Relaxed structures: InAl5N3As3

One point defect at a time was put into InAl5N3As3: N vacancy (next to 4 Al); As vacancy (site 1 of 3); Al-on-As antisite (site 2 of 3). The perfect cell has 36 atoms. Its lattice was held, and the atoms relaxed.

InAl5N3As3 (Cm), relaxed in PBEsol:
{"group": "Cm", "cell": {"a": 13.263, "b": 3.619, "c": 8.584, "beta": 104.53}, "sites": [["Al", "2a", 0.0279, 0.5, 0.0903], ["Al", "2a", 0.1134, 0.5, 0.7808], ["Al", "2a", 0.2206, 0, 0.4636], ["Al", "2a", 0.3984, 0.5, 0.8029], ["Al", "2a", 0.4475, 0.5, 0.3331], ["As", "2a", 0.085, 0, 0.5938], ["As", "2a", 0.1421, 0, 0.1775], ["As", "2a", 0.3343, 0.5, 0.5125], ["In", "2a", 0.288, 0, 0.0323], ["N", "2a", 0.2703, 0.5, 0.8841], ["N", "2a", 0.4345, 0, 0.2241], ["N", "2a", 0.478, 0, 0.865]]}

A neutral N vacancy (next to 4 Al) in InAl5N3As3 (Cm), 36-atom cell, relaxed in r2SCAN:
35
Lattice="6.6585 -5.4416 -0.0028 6.6585 5.4416 -0.0028 -2.1516 0 8.2937" pbc="T T T"
In 10.356 -1.814 0.193
In 3.692 -0.056 0.354
In 10.351 1.87 0.351
Al 6.54 3.628 0.415
Al 6.836 -3.633 0.814
Al 6.836 0.005 0.814
As 1.385 -0.136 1.388
As 8.044 1.949 1.385
As 8.159 -1.814 1.548
N 5.207 3.628 1.839
N 5.28 -3.638 1.898
N 5.28 0.01 1.898
Al 5.244 -1.814 2.819
Al 11.858 -0.056 2.767
Al 5.2 1.87 2.769
Al 1.889 0.073 3.733
Al 8.547 1.741 3.73
Al 8.625 -1.814 3.909
As 3.249 -1.814 4.309
As 10 0.022 4.333
As 3.342 1.791 4.335
As -0.176 -0.04 4.924
As 6.482 1.854 4.921
As 6.514 -1.814 4.958
Al 1.086 -1.814 5.815
Al 6.442 -3.686 6.477
Al 6.442 0.058 6.477
Al 3.822 -1.814 6.741
Al 10.086 0.235 6.778
Al 3.427 1.578 6.781
N 4.562 -3.555 7.224
N 4.562 -0.073 7.224
N 2.025 -1.814 7.408
N 8.208 0.107 7.353
N 1.55 1.707 7.356

A neutral N vacancy (next to 4 Al) in InAl5N3As3 (Cm), 36-atom cell, relaxed in PBEsol:
35
Lattice="6.6315 -5.4286 -0.0057 6.6315 5.4286 -0.0057 -2.1464 0 8.3109" pbc="T T T"
In 10.289 -1.81 0.187
In 10.311 1.863 0.345
In 3.679 -0.054 0.35
Al 6.515 3.619 0.371
Al 6.814 -3.627 0.813
Al 6.814 0.008 0.813
As 1.374 -0.153 1.405
As 8.006 1.963 1.399
As 8.123 -1.81 1.582
N 5.184 3.619 1.81
N 5.254 -3.635 1.895
N 5.254 0.015 1.895
Al 11.822 -0.052 2.722
Al 5.19 1.862 2.728
Al 5.228 -1.81 2.788
Al 1.822 0.065 3.772
Al 8.453 1.745 3.767
Al 8.587 -1.81 3.955
As 3.24 -1.81 4.316
As 9.966 0.045 4.318
As 3.335 1.764 4.323
As 6.45 -1.81 4.965
As -0.257 -0.082 4.974
As 6.374 1.892 4.968
Al 1.115 -1.81 5.838
Al 6.431 -3.681 6.495
Al 6.431 0.062 6.495
Al 3.839 -1.81 6.752
Al 10.071 0.24 6.768
Al 3.439 1.569 6.773
N 4.562 -3.557 7.237
N 4.562 -0.062 7.237
N 2.041 -1.81 7.443
N 8.197 0.104 7.359
N 1.566 1.705 7.364

A neutral As vacancy (site 1 of 3) in InAl5N3As3 (Cm), 36-atom cell, relaxed in r2SCAN:
35
Lattice="6.6585 -5.4416 -0.0028 6.6585 5.4416 -0.0028 -2.1516 0 8.2937" pbc="T T T"
In 10.363 -1.83 0.247
In 10.363 1.83 0.247
In 3.733 0 0.287
Al 6.818 -3.587 0.778
Al 6.85 0 0.768
Al 6.818 3.587 0.778
As 1.457 0 1.45
As 8.182 -1.793 1.581
As 8.182 1.793 1.581
N 5.255 -3.613 1.848
N 5.255 3.613 1.848
N 5.293 0 1.854
Al 11.755 0 2.681
Al 5.251 -1.786 2.807
Al 5.251 1.786 2.807
Al 1.829 0 3.827
Al 8.954 -1.37 3.923
Al 8.954 1.37 3.923
As 3.297 -1.89 4.257
As 3.297 1.89 4.257
As 6.721 -1.771 4.824
As 6.721 1.771 4.824
As -0.377 0 4.88
Al 6.497 -3.581 6.403
Al 6.426 0 6.417
Al 6.497 3.581 6.403
Al 10.177 0 6.638
Al 3.552 -1.796 6.667
Al 3.552 1.796 6.667
N 4.511 -3.552 7.185
N 4.488 0 7.181
N 4.511 3.552 7.185
N 1.663 -1.791 7.31
N 8.345 0 7.318
N 1.663 1.791 7.31

A neutral As vacancy (site 1 of 3) in InAl5N3As3 (Cm), 36-atom cell, relaxed in PBEsol:
35
Lattice="6.6315 -5.4286 -0.0057 6.6315 5.4286 -0.0057 -2.1464 0 8.3109" pbc="T T T"
In 10.307 -1.82 0.224
In 10.307 1.82 0.224
In 3.705 0 0.28
Al 6.787 -3.573 0.774
Al 6.827 0 0.766
Al 6.787 3.573 0.774
As 1.443 0 1.482
As 8.154 -1.791 1.616
As 8.154 1.791 1.616
N 5.213 -3.604 1.838
N 5.257 0 1.841
N 5.213 3.604 1.838
Al 11.741 0 2.642
Al 5.225 -1.78 2.778
Al 5.225 1.78 2.778
Al 1.783 0 3.877
Al 8.931 -1.353 3.963
Al 8.931 1.353 3.963
As 3.288 -1.877 4.267
As 3.288 1.877 4.267
As 6.68 -1.773 4.814
As 6.68 1.773 4.814
As -0.447 0 4.901
Al 6.466 -3.565 6.424
Al 6.404 0 6.427
Al 6.466 3.565 6.424
Al 3.55 -1.786 6.682
Al 10.193 0 6.666
Al 3.55 1.786 6.682
N 4.501 -3.551 7.192
N 4.477 0 7.191
N 4.501 3.551 7.192
N 1.654 -1.784 7.316
N 8.332 0 7.3
N 1.654 1.784 7.316

A neutral Al-on-As antisite (site 2 of 3) in InAl5N3As3 (Cm), 36-atom cell, relaxed in r2SCAN:
36
Lattice="6.6585 -5.4416 -0.0028 6.6585 5.4416 -0.0028 -2.1516 0 8.2937" pbc="T T T"
In 10.432 -1.814 0.25
In 3.788 0.003 0.254
In 10.447 1.811 0.251
Al 6.829 -3.767 0.751
Al 6.829 0.139 0.751
Al 6.851 3.628 0.781
As 8.073 -1.814 1.253
As 1.579 -0.043 1.532
As 8.238 1.857 1.529
N 5.314 -3.693 1.849
N 5.314 0.065 1.849
N 5.301 3.628 1.858
Al 5.505 -1.814 2.521
Al 11.846 -0.043 2.803
Al 5.187 1.857 2.806
Al 8.255 -1.814 3.642
Al 2.113 -0.031 3.884
Al 8.772 1.845 3.881
As 9.881 -0.156 4.248
As 3.672 -1.814 4.305
As 3.223 1.97 4.251
As -0.049 -0.017 4.869
As 6.609 1.831 4.867
Al 6.108 -1.814 5.013
Al 6.493 -3.682 6.542
Al 6.493 0.054 6.542
Al 6.483 3.628 6.457
Al 3.604 -1.814 6.747
Al 10.199 -0.043 6.662
Al 3.54 1.857 6.665
N 4.453 -3.787 7.205
N 4.453 0.159 7.205
N 4.508 3.628 7.201
N 1.733 -1.814 7.312
N 8.348 -0.001 7.335
N 1.69 1.815 7.338

A neutral Al-on-As antisite (site 2 of 3) in InAl5N3As3 (Cm), 36-atom cell, relaxed in PBEsol:
36
Lattice="6.6315 -5.4286 -0.0057 6.6315 5.4286 -0.0057 -2.1464 0 8.3109" pbc="T T T"
In 10.411 -1.81 0.24
In 3.757 -0.001 0.243
In 10.388 1.811 0.237
Al 6.794 -3.767 0.748
Al 6.794 0.148 0.748
Al 6.834 3.619 0.78
As 8.048 -1.81 1.217
As 1.576 -0.039 1.57
As 8.208 1.849 1.564
N 5.273 -3.686 1.842
N 5.273 0.067 1.842
N 5.279 3.619 1.855
Al 5.445 -1.81 2.494
Al 11.8 -0.039 2.771
Al 5.169 1.848 2.777
Al 8.204 -1.81 3.616
Al 2.098 -0.021 3.934
Al 8.73 1.831 3.928
As 9.855 -0.18 4.248
As 3.662 -1.81 4.319
As 3.223 1.989 4.254
As -0.086 0.014 4.884
As 6.546 1.795 4.878
Al 6.084 -1.81 4.999
Al 6.455 3.619 6.478
Al 6.455 -3.658 6.603
Al 6.455 0.039 6.603
Al 10.175 -0.051 6.667
Al 3.543 1.86 6.672
Al 3.612 -1.81 6.777
N 4.451 -3.776 7.207
N 4.451 0.157 7.207
N 4.5 3.619 7.211
N 1.722 -1.81 7.309
N 8.32 -0.001 7.337
N 1.689 1.811 7.343
